Relaxed structures: MgAg8Sn2

One point defect at a time was put into MgAg8Sn2: Ag vacancy (site 1 of 4); C interstitial. The perfect cell has 33 atoms. Its lattice was held, and the atoms relaxed.

MgAg8Sn2 (P-1), relaxed in r2SCAN:
{"group": "P-1", "cell": {"a": 4.143, "b": 6.65, "c": 7.977, "alpha": 104.78, "beta": 105.05, "gamma": 90.0}, "sites": [["Ag", "2i", 0.0849, 0.4535, 0.1709], ["Ag", "2i", 0.1773, 0.9183, 0.3553], ["Ag", "2i", 0.3693, 0.8176, 0.7389], ["Ag", "2i", 0.4558, 0.2671, 0.9119], ["Mg", "1a", 0, 0, 0], ["Sn", "2i", 0.2776, 0.3506, 0.5543]]}

MgAg8Sn2 (P-1), relaxed in PBEsol:
{"group": "P-1", "cell": {"a": 4.101, "b": 6.603, "c": 7.868, "alpha": 74.86, "beta": 74.89, "gamma": 90.0}, "sites": [["Ag", "2i", 0.0859, 0.4532, 0.8273], ["Ag", "2i", 0.1777, 0.9165, 0.6441], ["Ag", "2i", 0.3676, 0.8177, 0.2645], ["Ag", "2i", 0.4566, 0.2678, 0.0863], ["Mg", "1a", 0, 0, 0], ["Sn", "2i", 0.2786, 0.3491, 0.4436]]}

A neutral Ag vacancy (site 1 of 4) in MgAg8Sn2 (P-1), 33-atom cell, relaxed in r2SCAN:
32
Lattice="2.3726 -4.1432 -6.2127 -7.6663 2.0716 -0.7495 2.3726 8.2863 -6.2127" pbc="T T T"
Mg -2.915 6.214 -13.116
Sn 0.461 6.203 -10.587
Ag 2.272 4.158 -9.176
Ag 2.125 -0.003 -9.146
Sn -1.087 4.211 -8.854
Sn -1.063 0.002 -8.804
Ag -3.971 4.147 -8.563
Ag -3.972 8.274 -8.554
Ag -4 -0.002 -8.547
Ag 0.795 2.131 -7.583
Ag 0.825 6.194 -7.544
Ag -2.385 -2.073 -7.185
Ag -2.374 2.085 -7.212
Ag -2.384 6.205 -7.195
Mg -5.286 6.216 -6.968
Mg 2.358 0 -6.216
Ag -0.549 0.019 -5.984
Ag -0.555 4.135 -5.988
Ag -0.5 8.277 -5.972
Ag -3.751 -0.005 -5.615
Ag -3.723 4.141 -5.628
Ag -3.717 8.282 -5.616
Ag 1.041 -2.047 -4.612
Ag 1.061 2.069 -4.62
Ag 1.09 6.212 -4.602
Sn -1.881 2.066 -4.363
Sn -1.835 6.232 -4.347
Ag -5.06 2.058 -4.011
Ag -5.058 6.218 -4.022
Ag -0.243 -0.009 -2.931
Sn -3.474 -0.073 -2.621
Ag -1.608 2.042 -1.346

A neutral Ag vacancy (site 1 of 4) in MgAg8Sn2 (P-1), 33-atom cell, relaxed in PBEsol:
32
Lattice="2.3704 -4.1013 -6.1628 -7.5635 2.0507 -0.707 2.3704 8.2027 -6.1628" pbc="T T T"
Mg -2.812 6.155 -12.967
Ag -1.238 4.095 -11.708
Ag 3.481 2.059 -10.712
Sn 0.54 6.139 -10.493
Ag 2.128 -0.005 -9.07
Ag 2.245 4.116 -9.087
Sn -1.064 4.18 -8.763
Sn -1.021 0.004 -8.708
Ag -3.912 -0.003 -8.451
Ag -3.904 4.101 -8.461
Ag -3.902 8.196 -8.449
Ag 0.785 2.101 -7.511
Ag 0.816 6.139 -7.472
Ag -2.303 -2.056 -7.121
Ag -2.292 2.069 -7.145
Ag -2.319 6.141 -7.125
Mg 2.357 -0.005 -6.165
Mg 2.37 4.105 -6.165
Ag -0.522 0.012 -5.911
Ag -0.528 4.097 -5.918
Ag -0.48 8.196 -5.909
Ag -3.624 4.1 -5.555
Ag -3.632 0.004 -5.549
Ag 1.073 -2.037 -4.555
Ag 1.08 2.046 -4.573
Sn -1.816 2.043 -4.321
Sn -1.772 6.171 -4.307
Ag -4.959 6.155 -3.96
Ag -4.957 2.039 -3.949
Ag -0.236 -0.008 -2.901
Sn -3.444 -0.083 -2.582
Ag -1.601 2.018 -1.326

A neutral C interstitial in MgAg8Sn2 (P-1), 33-atom cell, relaxed in r2SCAN:
34
Lattice="2.3726 -4.1432 -6.2127 -7.6663 2.0716 -0.7495 2.3726 8.2863 -6.2127" pbc="T T T"
Ag 1.95 4.169 -12.114
C -1.104 6.204 -11.661
Sn 0.658 6.227 -10.426
Ag -2.756 6.205 -10.133
Ag 2.153 -0.002 -9.127
Ag 2.131 4.097 -9.137
Sn -0.978 0.025 -8.815
Sn -0.983 4.099 -8.734
Ag -3.935 0.044 -8.559
Ag -3.952 8.27 -8.558
Ag -3.961 4.122 -8.541
Ag 0.864 -2.056 -7.473
Ag 0.821 2.049 -7.508
Ag 0.856 6.22 -7.458
Ag -2.31 2.099 -7.188
Ag -2.293 6.174 -7.212
Mg -5.26 6.165 -6.973
Mg -5.17 -2.065 -6.876
Mg -5.245 2.115 -6.943
Ag -0.501 0.007 -5.926
Ag -0.506 4.11 -5.918
Ag -3.702 0.152 -5.653
Ag -3.689 8.12 -5.669
Ag -3.68 4.145 -5.609
Ag 1.106 -2.022 -4.59
Ag 1.101 2.072 -4.576
Ag 1.09 6.17 -4.588
Sn -1.84 6.222 -4.38
Sn -1.843 2.038 -4.323
Ag -5.02 2.086 -3.993
Ag -5.032 6.21 -3.999
Ag -0.179 0.036 -2.852
Sn -3.363 0.026 -2.502
Ag -4.615 2.114 -1.091

A neutral C interstitial in MgAg8Sn2 (P-1), 33-atom cell, relaxed in PBEsol:
34
Lattice="2.3704 -4.1013 -6.1628 -7.5635 2.0507 -0.707 2.3704 8.2027 -6.1628" pbc="T T T"
Ag 1.953 4.124 -12.004
C -1.022 6.147 -11.499
Sn 0.773 6.163 -10.316
Ag -2.664 6.136 -10.031
Ag 2.159 0.001 -9.05
Ag 2.139 4.042 -9.048
Sn -0.948 0.023 -8.704
Sn -0.955 4.073 -8.663
Ag -3.853 0.039 -8.455
Ag -3.88 8.188 -8.462
Ag -3.88 4.079 -8.439
Ag 0.854 -2.031 -7.416
Ag 0.821 2.027 -7.438
Ag 0.843 6.157 -7.403
Ag -2.193 -2.023 -7.193
Ag -2.242 2.08 -7.118
Ag -2.229 6.115 -7.138
Mg -5.161 6.11 -6.874
Mg -5.092 -2.048 -6.806
Mg -5.143 2.091 -6.85
Ag -0.476 0.008 -5.854
Ag -0.483 4.071 -5.858
Ag -3.592 0.132 -5.576
Ag -3.585 8.063 -5.599
Ag -3.582 4.103 -5.533
Ag 1.151 -2.009 -4.557
Ag 1.107 6.11 -4.554
Ag 1.118 2.056 -4.533
Sn -1.784 2.029 -4.279
Sn -1.782 6.15 -4.332
Ag -4.919 2.069 -3.924
Ag -4.932 6.151 -3.939
Ag -0.175 0.044 -2.831
Sn -3.342 0.013 -2.479
